Mg4HgO5 (C2/m)

This crystal was modelled from Cd4HgO5 (C2/m) by replacing Cd by Mg.

Method
VASP relaxed the cell in r2SCAN, with PBE PAW potentials (O, Mg, Hg), a 520 eV cutoff, Gaussian smearing of 0.1 eV. That geometry also served for the hybrid HSE06 (VASP). A copy was also relaxed with PBEsol (VASP).

Computing times, on virtual CPUs of a shared Intel Xeon server
Method | k-points | One run
r2SCAN (VASP) | 9×9×9 | 2.5 min on 12 CPUs
PBEsol (VASP) | 9×9×9 | 2.7 min on 2 CPUs
MVS (VASP) | 9×9×9 | 4.1 min on 4 CPUs
HSE06 (VASP) | 5×5×5 | 19 min on 16 CPUs
One run is the wall time to compute the 10-atom cell from scratch, at fixed geometry with those k-points, plus any analysis of its bands, orbitals and charges, which differs between methods.

Spin-orbit coupling is left out of the properties listed below, though the crystal holds Hg.

Structure
The crystal is monoclinic (C2/m). Its primitive cell in JSON:
{"lattice_angstrom": [[-3.0555, 0.0, 0.0], [1.5277, 5.1164, 0.0251], [1.5277, 1.3417, -6.646]], "species": ["O", "O", "O", "O", "O", "Mg", "Mg", "Mg", "Mg", "Hg"], "fractional": [[0.0, 0.5, 0.5], [0.7918, 0.9034, 0.6802], [0.2082, 0.0966, 0.3198], [0.6126, 0.3508, 0.8745], [0.3874, 0.6492, 0.1255], [0.8009, 0.3907, 0.2111], [0.1991, 0.6093, 0.7889], [0.5961, 0.7894, 0.4027], [0.4039, 0.2106, 0.5973], [0.0, 0.0, 0.0]]}

Properties
Property | r2SCAN | HSE06 | PBEsol
Band gap (eV) | 1.92 | 2.84 | 1.39
Formation energy (eV/atom) | −2.380 | n/a | −2.223
Volume per atom (Å³) | 10.40 | n/a | 10.43
Harmonic-mean electron mass (m_e) | 0.341 | n/a | 0.286

In r2SCAN the gap is indirect; the valence edge is mainly O p and Hg d; the conduction edge is mainly Hg s, O p and O s.

Stability
At 0 K, the machine-learned potential SevenNet-0 finds no imaginary vibration in a supercell of 80 atoms.